Relaxed structures: TiPd7Cu4

The amount of In in TiPd7Cu4 was varied, by putting it in place of one Pd atom (next to 4 Cu, 7 Pd and 3 Ti) in cells of 48 and 12 atoms. In each cell the atoms and the lattice relaxed.

TiPd7Cu4 (P-3m1), relaxed in rVV10 (VASP):
{"group": "P-3m1", "cell": {"a": 4.363, "c": 10.676}, "sites": [["Cu", "2d", "1/3", "2/3", 0.5925], ["Cu", "2d", "1/3", "2/3", 0.8293], ["Pd", "1b", 0, 0, 0.5], ["Pd", "2c", 0, 0, 0.2371], ["Pd", "2d", "1/3", "2/3", 0.0824], ["Pd", "2d", "1/3", "2/3", 0.3485], ["Ti", "1a", 0, 0, 0]]}

TiPd7Cu4 (P-3m1), relaxed in BEEF-vdW (VASP):
{"group": "P-3m1", "cell": {"a": 4.366, "c": 10.683}, "sites": [["Cu", "2d", "1/3", "2/3", 0.5915], ["Cu", "2d", "1/3", "2/3", 0.8292], ["Pd", "1b", 0, 0, 0.5], ["Pd", "2c", 0, 0, 0.2363], ["Pd", "2d", "1/3", "2/3", 0.0816], ["Pd", "2d", "1/3", "2/3", 0.3473], ["Ti", "1a", 0, 0, 0]]}

TiPd7Cu4 (P-3m1), relaxed in r2SCAN+SOC (our DFT code):
{"group": "P-3m1", "cell": {"a": 4.286, "c": 10.482}, "sites": [["Cu", "2d", "1/3", "2/3", 0.5922], ["Cu", "2d", "1/3", "2/3", 0.8288], ["Pd", "1b", 0, 0, 0.5], ["Pd", "2c", 0, 0, 0.2374], ["Pd", "2d", "1/3", "2/3", 0.0827], ["Pd", "2d", "1/3", "2/3", 0.3486], ["Ti", "1a", 0, 0, 0]]}

TiPd7Cu4 (P-3m1), relaxed in HSE06 (our DFT code):
{"group": "P-3m1", "cell": {"a": 4.307, "c": 10.52}, "sites": [["Cu", "2d", "1/3", "2/3", 0.5894], ["Cu", "2d", "1/3", "2/3", 0.8273], ["Pd", "1b", 0, 0, 0.5], ["Pd", "2c", 0, 0, 0.2343], ["Pd", "2d", "1/3", "2/3", 0.0805], ["Pd", "2d", "1/3", "2/3", 0.3457], ["Ti", "1a", 0, 0, 0]]}

In substituting for Pd (next to 4 Cu, 7 Pd and 3 Ti) in TiPd7Cu4 (P-3m1), 3.57% In, relaxed in r2SCAN (our DFT code):
{"group": "P3m1", "cell": {"a": 8.598, "c": 10.52}, "sites": [["Cu", "1a", 0, 0, 0.5827], ["Cu", "1a", 0, 0, 0.8173], ["Cu", "1c", "2/3", "1/3", 0.1416], ["Cu", "1c", "2/3", "1/3", 0.3802], ["Cu", "3d", 0.0056, 0.5028, 0.5988], ["Cu", "3d", 0.0112, 0.5056, 0.8369], ["Cu", "3d", 0.1651, 0.3303, 0.4182], ["Cu", "3d", 0.1663, 0.3326, 0.1853], ["In", "1a", 0, 0, 0.0871], ["Pd", "1a", 0, 0, 0.3409], ["Pd", "1b", "1/3", "2/3", 0.2371], ["Pd", "1b", "1/3", "2/3", 0.5011], ["Pd", "1b", "1/3", "2/3", 0.7593], ["Pd", "1c", "2/3", "1/3", 0.6235], ["Pd", "1c", "2/3", "1/3", 0.8801], ["Pd", "3d", 0.0063, 0.5031, 0.3548], ["Pd", "3d", 0.013, 0.5065, 0.0894], ["Pd", "3d", 0.1594, 0.3189, 0.93], ["Pd", "3d", 0.1646, 0.3292, 0.6595], ["Pd", "3d", 0.3352, 0.1676, 0.4962], ["Pd", "3d", 0.3401, 0.17, 0.7574], ["Pd", "3d", 0.3461, 0.1731, 0.2331], ["Ti", "1b", "1/3", "2/3", 0.9928], ["Ti", "3d", 0.3679, 0.184, 0.9926]]}

In substituting for Pd (next to 4 Cu, 7 Pd and 3 Ti) in TiPd7Cu4 (P-3m1), 3.57% In, relaxed in PBEsol (our DFT code):
{"group": "P3m1", "cell": {"a": 8.541, "c": 10.452}, "sites": [["Cu", "1a", 0, 0, 0.5814], ["Cu", "1a", 0, 0, 0.8159], ["Cu", "1c", "2/3", "1/3", 0.1395], ["Cu", "1c", "2/3", "1/3", 0.3787], ["Cu", "3d", 0.0057, 0.5029, 0.6004], ["Cu", "3d", 0.0113, 0.5056, 0.8387], ["Cu", "3d", 0.1648, 0.3296, 0.4173], ["Cu", "3d", 0.1658, 0.3316, 0.1841], ["In", "1a", 0, 0, 0.0851], ["Pd", "1a", 0, 0, 0.3395], ["Pd", "1b", "1/3", "2/3", 0.2384], ["Pd", "1b", "1/3", "2/3", 0.5011], ["Pd", "1b", "1/3", "2/3", 0.7583], ["Pd", "1c", "2/3", "1/3", 0.6225], ["Pd", "1c", "2/3", "1/3", 0.8785], ["Pd", "3d", 0.0065, 0.5032, 0.3561], ["Pd", "3d", 0.0132, 0.5066, 0.0914], ["Pd", "3d", 0.1594, 0.3189, 0.9285], ["Pd", "3d", 0.1643, 0.3286, 0.6591], ["Pd", "3d", 0.3356, 0.1678, 0.4963], ["Pd", "3d", 0.3406, 0.1703, 0.7568], ["Pd", "3d", 0.3472, 0.1736, 0.2345], ["Ti", "1b", "1/3", "2/3", 0.9929], ["Ti", "3d", 0.3682, 0.1841, 0.993]]}

In substituting for Pd (next to 4 Cu, 7 Pd and 3 Ti) in TiPd7Cu4 (P-3m1), 3.57% In, relaxed in BEEF-vdW (VASP):
{"group": "P3m1", "cell": {"a": 8.762, "c": 10.716}, "sites": [["Cu", "1a", 0, 0, 0.5821], ["Cu", "1a", 0, 0, 0.8177], ["Cu", "1c", "2/3", "1/3", 0.1423], ["Cu", "1c", "2/3", "1/3", 0.3829], ["Cu", "3d", 0.0057, 0.5029, 0.5973], ["Cu", "3d", 0.0109, 0.5054, 0.8366], ["Cu", "3d", 0.165, 0.3299, 0.4189], ["Cu", "3d", 0.1666, 0.3331, 0.1849], ["In", "1a", 0, 0, 0.086], ["Pd", "1a", 0, 0, 0.3398], ["Pd", "1b", "1/3", "2/3", 0.2348], ["Pd", "1b", "1/3", "2/3", 0.5], ["Pd", "1b", "1/3", "2/3", 0.7592], ["Pd", "1c", "2/3", "1/3", 0.6272], ["Pd", "1c", "2/3", "1/3", 0.8841], ["Pd", "3d", 0.0066, 0.5033, 0.3525], ["Pd", "3d", 0.0124, 0.5062, 0.0875], ["Pd", "3d", 0.1598, 0.3196, 0.9308], ["Pd", "3d", 0.1645, 0.329, 0.661], ["Pd", "3d", 0.3363, 0.1682, 0.4966], ["Pd", "3d", 0.3404, 0.1702, 0.7589], ["Pd", "3d", 0.3453, 0.1727, 0.2325], ["Ti", "1b", "1/3", "2/3", 0.992], ["Ti", "3d", 0.3673, 0.1836, 0.9932]]}

In substituting for Pd (next to 4 Cu, 7 Pd and 3 Ti) in TiPd7Cu4 (P-3m1), 3.57% In, relaxed in r2SCAN+SOC (our DFT code):
{"group": "P3m1", "cell": {"a": 8.598, "c": 10.516}, "sites": [["Cu", "1a", 0, 0, 0.5828], ["Cu", "1a", 0, 0, 0.8173], ["Cu", "1c", "2/3", "1/3", 0.1421], ["Cu", "1c", "2/3", "1/3", 0.3807], ["Cu", "3d", 0.0054, 0.5027, 0.5986], ["Cu", "3d", 0.0111, 0.5055, 0.8367], ["Cu", "3d", 0.1652, 0.3304, 0.418], ["Cu", "3d", 0.1663, 0.3327, 0.1849], ["In", "1a", 0, 0, 0.0872], ["Pd", "1a", 0, 0, 0.3409], ["Pd", "1b", "1/3", "2/3", 0.2373], ["Pd", "1b", "1/3", "2/3", 0.5011], ["Pd", "1b", "1/3", "2/3", 0.7593], ["Pd", "1c", "2/3", "1/3", 0.6241], ["Pd", "1c", "2/3", "1/3", 0.8805], ["Pd", "3d", 0.0063, 0.5031, 0.3546], ["Pd", "3d", 0.0129, 0.5065, 0.0894], ["Pd", "3d", 0.1594, 0.3188, 0.9296], ["Pd", "3d", 0.1647, 0.3293, 0.6594], ["Pd", "3d", 0.3351, 0.1675, 0.4963], ["Pd", "3d", 0.3397, 0.1699, 0.7576], ["Pd", "3d", 0.3459, 0.1729, 0.2334], ["Ti", "1b", "1/3", "2/3", 0.9928], ["Ti", "3d", 0.3678, 0.1839, 0.9929]]}

In substituting for Pd (next to 4 Cu, 7 Pd and 3 Ti) in TiPd7Cu4 (P-3m1), 3.57% In, relaxed in HSE06 (our DFT code):
{"group": "P3m1", "cell": {"a": 8.646, "c": 10.547}, "sites": [["Cu", "1a", 0, 0, 0.584], ["Cu", "1a", 0, 0, 0.8211], ["Cu", "1c", "2/3", "1/3", 0.1466], ["Cu", "1c", "2/3", "1/3", 0.3874], ["Cu", "3d", 0.0048, 0.5024, 0.5936], ["Cu", "3d", 0.0098, 0.5049, 0.8333], ["Cu", "3d", 0.1656, 0.3312, 0.4203], ["Cu", "3d", 0.1672, 0.3343, 0.1859], ["In", "1a", 0, 0, 0.0892], ["Pd", "1a", 0, 0, 0.3413], ["Pd", "1b", "1/3", "2/3", 0.2326], ["Pd", "1b", "1/3", "2/3", 0.5], ["Pd", "1b", "1/3", "2/3", 0.762], ["Pd", "1c", "2/3", "1/3", 0.631], ["Pd", "1c", "2/3", "1/3", 0.8868], ["Pd", "3d", 0.0059, 0.503, 0.3495], ["Pd", "3d", 0.0112, 0.5056, 0.0854], ["Pd", "3d", 0.1603, 0.3206, 0.9319], ["Pd", "3d", 0.1652, 0.3305, 0.6621], ["Pd", "3d", 0.3362, 0.1681, 0.4966], ["Pd", "3d", 0.3392, 0.1696, 0.7604], ["Pd", "3d", 0.3434, 0.1717, 0.2303], ["Ti", "1b", "1/3", "2/3", 0.9928], ["Ti", "3d", 0.3665, 0.1833, 0.9924]]}

In substituting for Pd (next to 4 Cu, 7 Pd and 3 Ti) in TiPd7Cu4 (P-3m1), 14.3% In, relaxed in r2SCAN (our DFT code):
12
Lattice="4.3533 0 0 -2.1766 3.7701 0 0 0 10.5363" pbc="T T T"
In 0 2.513 1.106
Cu 2.177 1.257 1.791
Pd 0 0 2.493
Pd 0 2.513 3.771
Cu 2.177 1.257 4.284
Pd 0 0 5.228
Cu 0 2.513 6.307
Pd 2.177 1.257 6.825
Pd 0 0 7.94
Cu 0 2.513 8.778
Pd 2.177 1.257 9.643
Ti 0 0 10.32

In substituting for Pd (next to 4 Cu, 7 Pd and 3 Ti) in TiPd7Cu4 (P-3m1), 14.3% In, relaxed in PBEsol (our DFT code):
12
Lattice="4.3225 0 0 -2.1612 3.7434 0 0 0 10.4664" pbc="T T T"
In 0 2.496 1.1
Cu 2.161 1.248 1.755
Pd 0 0 2.499
Pd 0 2.496 3.755
Cu 2.161 1.248 4.238
Pd 0 0 5.202
Cu 0 2.496 6.276
Pd 2.161 1.248 6.769
Pd 0 0 7.89
Cu 0 2.496 8.732
Pd 2.161 1.248 9.547
Ti 0 0 10.269

In substituting for Pd (next to 4 Cu, 7 Pd and 3 Ti) in TiPd7Cu4 (P-3m1), 14.3% In, relaxed in rVV10 (VASP):
12
Lattice="4.4314 0 0 -2.2157 3.8377 0 0 0 10.726" pbc="T T T"
In 0 2.558 1.104
Cu 2.216 1.279 1.833
Pd 0 0 2.532
Pd 0 2.558 3.826
Cu 2.216 1.279 4.368
Pd 0 0 5.32
Cu 0 2.558 6.414
Pd 2.216 1.279 6.961
Pd 0 0 8.084
Cu 0 2.558 8.935
Pd 2.216 1.279 9.829
Ti 0 0 10.512

In substituting for Pd (next to 4 Cu, 7 Pd and 3 Ti) in TiPd7Cu4 (P-3m1), 14.3% In, relaxed in BEEF-vdW (VASP):
12
Lattice="4.4363 0 0 -2.2182 3.842 0 0 0 10.7357" pbc="T T T"
In 0 2.561 1.093
Cu 2.218 1.281 1.851
Pd 0 0 2.517
Pd 0 2.561 3.807
Cu 2.218 1.281 4.395
Pd 0 0 5.319
Cu 0 2.561 6.401
Pd 2.218 1.281 6.991
Pd 0 0 8.093
Cu 0 2.561 8.941
Pd 2.218 1.281 9.862
Ti 0 0 10.513

In substituting for Pd (next to 4 Cu, 7 Pd and 3 Ti) in TiPd7Cu4 (P-3m1), 14.3% In, relaxed in r2SCAN+SOC (our DFT code):
12
Lattice="4.3526 0 0 -2.1763 3.7695 0 0 0 10.5357" pbc="T T T"
In 0 2.513 1.105
Cu 2.176 1.256 1.79
Pd 0 0 2.495
Pd 0 2.513 3.771
Cu 2.176 1.256 4.284
Pd 0 0 5.228
Cu 0 2.513 6.305
Pd 2.176 1.256 6.825
Pd 0 0 7.939
Cu 0 2.513 8.778
Pd 2.176 1.256 9.641
Ti 0 0 10.321

In substituting for Pd (next to 4 Cu, 7 Pd and 3 Ti) in TiPd7Cu4 (P-3m1), 14.3% In, relaxed in HSE06 (our DFT code):
12
Lattice="4.3793 0 0 -2.1897 3.7926 0 0 0 10.5744" pbc="T T T"
In 0 2.528 1.08
Cu 2.19 1.264 1.866
Pd 0 0 2.443
Pd 0 2.528 3.724
Cu 2.19 1.264 4.371
Pd 0 0 5.225
Cu 0 2.528 6.276
Pd 2.19 1.264 6.919
Pd 0 0 7.969
Cu 0 2.528 8.79
Pd 2.19 1.264 9.763
Ti 0 0 10.307
